Relaxed structures: LuCuZnAs2

Films of LuCuZnAs2 with (11-20) faces were cut to different thicknesses. Each has the bulk's composition, and bare surfaces. The in-plane lattice was held at the bulk's, and all atoms relaxed.

The (11-20) surface of LuCuZnAs2 (P3m1), 4.0 Å film, relaxed in r2SCAN (VASP):
10
Lattice="6.6461 0 0 0 7.0178 0 0 0 15.0132" pbc="T T F"
As 1.625 1.061 6.318
As 4.99 3.621 6.253
Cu 4.139 1.372 6.877
Zn 2.619 3.282 6.906
Lu 6.565 5.87 6.94
Lu 6.565 2.361 8.074
Cu 4.139 4.881 8.137
Zn 2.619 6.791 8.107
As 1.625 4.57 8.696
As 4.99 0.112 8.76

The (11-20) surface of LuCuZnAs2 (P3m1), 4.0 Å film, relaxed in PBEsol (VASP):
10
Lattice="6.5691 0 0 0 6.9743 0 0 0 15.0132" pbc="T T F"
As 4.941 3.583 6.245
As 1.602 1.066 6.296
Cu 4.1 1.357 6.881
Zn 2.571 3.272 6.909
Lu 6.493 5.833 6.929
Lu 6.493 2.346 8.084
Cu 4.1 4.844 8.132
Zn 2.571 6.759 8.104
As 1.602 4.553 8.717
As 4.941 0.096 8.768

The (11-20) surface of LuCuZnAs2 (P3m1), 6.0 Å film, relaxed in r2SCAN (VASP):
15
Lattice="6.6461 0 0 0 7.0178 0 0 0 17.0264" pbc="T T F"
As 1.616 1.125 6.333
As 5.038 3.545 6.297
Zn 2.66 3.326 6.717
Lu 6.563 5.869 6.674
Cu 4.092 1.343 6.833
Zn 2.328 0.192 8.513
Lu 6.545 2.332 8.513
Cu 4.408 4.52 8.513
As 1.656 4.734 8.513
As 4.939 6.933 8.513
Cu 4.092 1.343 10.193
Zn 2.66 3.326 10.309
Lu 6.563 5.869 10.352
As 1.616 1.125 10.693
As 5.038 3.545 10.73

The (11-20) surface of LuCuZnAs2 (P3m1), 6.0 Å film, relaxed in PBEsol (VASP):
15
Lattice="6.5691 0 0 0 6.9743 0 0 0 17.0264" pbc="T T F"
As 1.586 1.132 6.322
As 5.003 3.502 6.294
Zn 2.613 3.333 6.695
Lu 6.503 5.829 6.682
Cu 4.042 1.347 6.882
Zn 2.266 0.221 8.513
Lu 6.474 2.306 8.513
Cu 4.361 4.444 8.513
As 1.661 4.716 8.513
As 4.867 6.847 8.513
Cu 4.042 1.347 10.144
Zn 2.613 3.333 10.331
Lu 6.503 5.829 10.345
As 1.586 1.132 10.704
As 5.003 3.502 10.733

The (11-20) surface of LuCuZnAs2 (P3m1), 8.1 Å film, relaxed in r2SCAN (VASP):
20
Lattice="6.6461 0 0 0 7.0178 0 0 0 19.0397" pbc="T T F"
As 1.642 1.087 6.328
As 5.011 3.587 6.262
Cu 4.115 1.354 6.834
Zn 2.644 3.304 6.803
Lu 6.563 5.869 6.773
Lu 6.535 2.35 8.279
Zn 2.483 0.013 8.376
Cu 4.271 4.662 8.391
As 1.626 4.682 8.551
As 4.987 7.012 8.595
As 4.987 3.503 10.445
As 1.626 1.173 10.489
Cu 4.271 1.153 10.649
Zn 2.483 3.522 10.664
Lu 6.535 5.859 10.761
Cu 4.115 4.863 12.205
Zn 2.644 6.812 12.237
Lu 6.563 2.36 12.267
As 1.642 4.596 12.712
As 5.011 0.078 12.778

The (11-20) surface of LuCuZnAs2 (P3m1), 8.1 Å film, relaxed in PBEsol (VASP):
20
Lattice="6.5691 0 0 0 6.9743 0 0 0 19.0397" pbc="T T F"
As 1.625 1.081 6.31
As 4.96 3.561 6.273
Cu 4.087 1.343 6.838
Zn 2.596 3.288 6.814
Lu 6.491 5.833 6.79
Lu 6.466 2.33 8.289
Zn 2.438 0.02 8.367
Cu 4.218 4.633 8.403
As 1.603 4.657 8.577
As 4.931 6.963 8.61
As 4.931 3.476 10.429
As 1.603 1.17 10.463
Cu 4.218 1.146 10.637
Zn 2.438 3.507 10.673
Lu 6.466 5.817 10.75
Cu 4.087 4.83 12.201
Zn 2.596 6.776 12.225
Lu 6.491 2.346 12.25
As 1.625 4.568 12.73
As 4.96 0.074 12.766
